Crystal record: Cu3Al2InO6 (C2/m)

This crystal was derived from CuInO2 (R-3m) by replacing 66.7% of the In by Al in an ordered pattern.

How was it computed?
We optimised the atoms and lattice with plane-wave PBEsol, keeping the symmetry. We then ran the hybrid HSE06 on the result. For comparison we relaxed it with the machine-learned potential MACE-MPA-0.

Computing times, on virtual CPUs of a shared Intel Xeon (Granite Rapids) server
Method | k-points | One run
PBEsol | 5×5×5 | 60 s on 1 CPU
r2SCAN | 5×5×5 | 45 s on 1 CPU
HSE06 | 3×3×3 | 1.8 min on 2 CPUs
MACE-MPA-0 | n/a | under 1 s on 1 CPU
One run is the wall time to compute the 12-atom cell from scratch, at fixed geometry with those k-points, plus any analysis of its bands, orbitals and charges, which differs between methods.

What does the calculation predict?
Band gap (eV): PBEsol gives 1.33, HSE06 gives 2.76
Formation energy (eV/atom): PBEsol gives −1.756, MACE-MPA-0 gives −1.858
Volume per atom (Å³): PBEsol gives 11.05, MACE-MPA-0 gives 11.55
Bulk modulus (GPa): PBEsol gives 164, MACE-MPA-0 gives 142
Harmonic-mean electron mass (m_e): PBEsol gives 0.599
Shear modulus (GPa): PBEsol gives 65, MACE-MPA-0 gives 57

In PBEsol the gap is direct in this ordered cell; the valence edge is mainly Cu d.

What is known of its stability?
At 0 K, PBEsol finds no imaginary vibration at the zone centre. Its PBEsol energy of mixing from CuInO2 and CuAlO2 in the R-3m structure is +38 meV/atom.

Where are the atoms?
data_Cu3Al2InO6
_symmetry_space_group_name_H-M 'C2/m'
_symmetry_Int_Tables_number 12
_cell_length_a 5.193
_cell_length_b 9.004
_cell_length_c 5.935
_cell_angle_alpha 90
_cell_angle_beta 107.05
_cell_angle_gamma 90
loop_
_atom_site_label
_atom_site_fract_x
_atom_site_fract_y
_atom_site_fract_z
O1 0.073 0 0.3233
O2 0.1243 0.3162 0.3237
Cu1 0 0 0
Cu2 0 0.3174 0
In1 0 0.5 0.5
Al1 0 0.1666 0.5

Al has 6 O at 1.93 Å; In has 6 O at 2.16 Å.